Relaxed structures: YLuB4C4

In YLuB4C4, every B atom was replaced by Al or P. Each began in the structure of YLuB4C4, and the atoms and the lattice relaxed within its symmetry.

YLuAl4C4 (P4/m), unstable to distortion according to a learned potential, relaxed in PBEsol:
{"group": "P4/m", "cell": {"a": 6.46, "c": 3.521}, "sites": [["Al", "4k", 0.1311, 0.6292, 0.5], ["C", "4k", 0.1678, 0.3319, 0.5], ["Lu", "1c", 0.5, 0.5, 0], ["Y", "1a", 0, 0, 0]]}

YLuP4C4 (P4/m), unstable to distortion according to a learned potential, relaxed in PBEsol:
{"group": "P4/m", "cell": {"a": 6.506, "c": 3.454}, "sites": [["C", "4k", 0.2065, 0.5668, 0.5], ["Lu", "1c", 0.5, 0.5, 0], ["P", "4k", 0.1869, 0.3054, 0.5], ["Y", "1a", 0, 0, 0]]}
